Relaxed structures: PtSn4

Films of PtSn4 were cut with (001) or (110) faces. Each has the bulk's composition, and bare surfaces. The in-plane lattice was held at the bulk's, and all atoms relaxed.

The (110) surface of PtSn4 (Ccce), 8.5 Å film, relaxed in PBE (VASP):
15
Lattice="6.5319 0 0 0 6.6512 0 0 0 21.0768" pbc="T T F"
Sn 4.737 5.202 6.791
Sn 1.197 5.256 7.669
Sn 0.955 1.703 7.833
Pt 3.112 3.355 8.081
Sn 4.44 1.049 8.541
Sn 5.347 4.108 9.531
Sn 2.034 0.056 10.469
Pt 6.423 1.831 10.538
Sn 2.034 3.606 10.608
Sn 5.347 6.205 11.546
Sn 4.44 2.613 12.536
Pt 3.112 0.307 12.996
Sn 0.955 1.959 13.244
Sn 1.197 5.057 13.408
Sn 4.737 5.111 14.286
